Relaxed structures: InGaP2

In InGaP2, a fraction x of the P atoms was replaced by As. Every composition used one cell of 8 atoms with 4 of these sites, and the atoms and the lattice relaxed.

InGaP2 (Pmc21), relaxed in PBE (VASP):
{"group": "Pmc2_1", "cell": {"a": 4.032, "b": 7.017, "c": 6.649}, "sites": [["Ga", "2b", 0.5, 0.1617, 0.4995], ["In", "2a", 0, 0.329, 0.0015], ["P", "2a", 0, 0.3199, 0.3888], ["P", "2b", 0.5, 0.1512, 0.8602]]}

In2Ga2AsP3 (Pm), relaxed in PBE (VASP):
{"group": "Pm", "cell": {"a": 6.707, "b": 4.08, "c": 7.086, "beta": 90.1}, "sites": [["As", "1a", 0.6128, 0, 0.6792], ["Ga", "1b", 0.4971, 0.5, 0.8458], ["Ga", "1b", 0.9979, 0.5, 0.1614], ["In", "1a", 0.0089, 0, 0.6702], ["In", "1a", 0.495, 0, 0.322], ["P", "1a", 0.1099, 0, 0.3172], ["P", "1b", 0.1396, 0.5, 0.8512], ["P", "1b", 0.6388, 0.5, 0.153]]}

InGaAsP (Pmc21), relaxed in PBE (VASP):
{"group": "Pmc2_1", "cell": {"a": 4.128, "b": 7.154, "c": 6.767}, "sites": [["As", "2a", 0, 0.3183, 0.3886], ["Ga", "2b", 0.5, 0.1543, 0.5056], ["In", "2a", 0, 0.3224, 0.9946], ["P", "2b", 0.5, 0.1501, 0.8613]]}

In2Ga2As3P (Pm), relaxed in PBE (VASP):
{"group": "Pm", "cell": {"a": 6.852, "b": 4.163, "c": 7.234, "beta": 90.1}, "sites": [["As", "1a", 0.1108, 0, 0.3176], ["As", "1a", 0.6126, 0, 0.6792], ["As", "1b", 0.1405, 0.5, 0.8505], ["Ga", "1b", 0.5054, 0.5, 0.8461], ["Ga", "1b", 0.9897, 0.5, 0.1612], ["In", "1a", 0.0015, 0, 0.6698], ["In", "1a", 0.5019, 0, 0.3223], ["P", "1b", 0.6376, 0.5, 0.1534]]}

InGaAs2 (Pmc21), relaxed in PBE (VASP):
{"group": "Pmc2_1", "cell": {"a": 4.201, "b": 7.307, "c": 6.932}, "sites": [["As", "2a", 0, 0.3206, 0.3879], ["As", "2b", 0.5, 0.1526, 0.8609], ["Ga", "2b", 0.5, 0.1616, 0.4994], ["In", "2a", 0, 0.3296, 0.0017]]}
